Relaxed structures: ZrPtGe

Hydrostatic pressure was applied to ZrPtGe. The atoms and the lattice relaxed at each pressure.

ZrPtGe (F-43m), relaxed in SCAN (GPAW):
{"group": "F-43m", "cell": {"a": 6.116}, "sites": [["Ge", "4b", 0, 0, 0.5], ["Pt", "4d", 0.25, 0.25, 0.75], ["Zr", "4a", 0, 0, 0]]}

ZrPtGe (F-43m), at 3 GPa, relaxed in PBEsol (Quantum ESPRESSO):
{"group": "F-43m", "cell": {"a": 6.091}, "sites": [["Ge", "4b", 0, 0, 0.5], ["Pt", "4d", 0.25, 0.25, 0.75], ["Zr", "4a", 0, 0, 0]]}

ZrPtGe (F-43m), at 3 GPa, relaxed in LDA (GPAW):
{"group": "F-43m", "cell": {"a": 6.048}, "sites": [["Ge", "4b", 0, 0, 0.5], ["Pt", "4d", 0.25, 0.25, 0.75], ["Zr", "4a", 0, 0, 0]]}

ZrPtGe (F-43m), at 3 GPa, relaxed in SCAN (GPAW):
{"group": "F-43m", "cell": {"a": 6.081}, "sites": [["Ge", "4b", 0, 0, 0.5], ["Pt", "4d", 0.25, 0.25, 0.75], ["Zr", "4a", 0, 0, 0]]}

ZrPtGe (F-43m), at 6 GPa, relaxed in PBEsol (Quantum ESPRESSO):
{"group": "F-43m", "cell": {"a": 6.057}, "sites": [["Ge", "4b", 0, 0, 0.5], ["Pt", "4d", 0.25, 0.25, 0.75], ["Zr", "4a", 0, 0, 0]]}

ZrPtGe (F-43m), at 6 GPa, relaxed in LDA (GPAW):
{"group": "F-43m", "cell": {"a": 6.015}, "sites": [["Ge", "4b", 0, 0, 0.5], ["Pt", "4d", 0.25, 0.25, 0.75], ["Zr", "4a", 0, 0, 0]]}

ZrPtGe (F-43m), at 6 GPa, relaxed in SCAN (GPAW):
{"group": "F-43m", "cell": {"a": 6.048}, "sites": [["Ge", "4b", 0, 0, 0.5], ["Pt", "4d", 0.25, 0.25, 0.75], ["Zr", "4a", 0, 0, 0]]}

ZrPtGe (F-43m), at 12 GPa, relaxed in PBEsol (Quantum ESPRESSO):
{"group": "F-43m", "cell": {"a": 5.997}, "sites": [["Ge", "4b", 0, 0, 0.5], ["Pt", "4d", 0.25, 0.25, 0.75], ["Zr", "4a", 0, 0, 0]]}

ZrPtGe (F-43m), at 12 GPa, relaxed in LDA (GPAW):
{"group": "F-43m", "cell": {"a": 5.957}, "sites": [["Ge", "4b", 0, 0, 0.5], ["Pt", "4d", 0.25, 0.25, 0.75], ["Zr", "4a", 0, 0, 0]]}

ZrPtGe (F-43m), at 12 GPa, relaxed in SCAN (GPAW):
{"group": "F-43m", "cell": {"a": 5.989}, "sites": [["Ge", "4b", 0, 0, 0.5], ["Pt", "4d", 0.25, 0.25, 0.75], ["Zr", "4a", 0, 0, 0]]}
